Computed properties of Y2CdZn (Pmma)

This crystal was derived from Y2AuZn (Pmma) by replacing Au by Cd.

We optimised the atoms and lattice with plane-wave r2SCAN in VASP, keeping the symmetry. For comparison we relaxed it with PBEsol (VASP) and the machine-learned potential MACE-MPA-0.

Computing times, on virtual CPUs of a shared AMD EPYC server
Method | k-points | One run
r2SCAN (VASP) | 7×10×4 | not given
r2SCAN (GPAW) | 7×10×4 | 4.5 min on 8 CPUs
PBEsol (VASP) | 7×10×4 | not given
MACE-MPA-0 | n/a | under 1 s on 1 CPU
One run is the wall time to compute the 8-atom cell from scratch, at fixed geometry with those k-points, plus any analysis of its bands, orbitals and charges, which differs between methods.

The density of states is a broadened average over interpolated bands, and can be 20% or more from the value at the Fermi level itself.

Property | r2SCAN | PBEsol | MACE-MPA-0
Formation energy (eV/atom) | −0.406 | −0.359 | −0.357
Volume per atom (Å³) | 24.36 | 23.45 | 24.67
Bulk modulus (GPa) | n/a | n/a | 54
Density of states within 0.4 eV of E_F (states/eV per atom) | 0.77 | 0.92 | n/a

It has no band gap in r2SCAN, and the states at the Fermi level are mainly Y d.

At 0 K, MACE-MPA-0 finds no imaginary vibration in a supercell of 64 atoms.

The crystal is orthorhombic (Pmma). Its primitive cell in extended XYZ format, in Å:
8
Lattice="5.181 0 0 0 3.6372 0 0 0 10.34" pbc="T T T"
Zn 3.886 1.819 9.081
Zn 1.295 1.819 1.259
Y 3.886 0 1.209
Y 1.295 0 9.131
Y 3.886 0 6.598
Y 1.295 0 3.742
Cd 3.886 1.819 3.927
Cd 1.295 1.819 6.413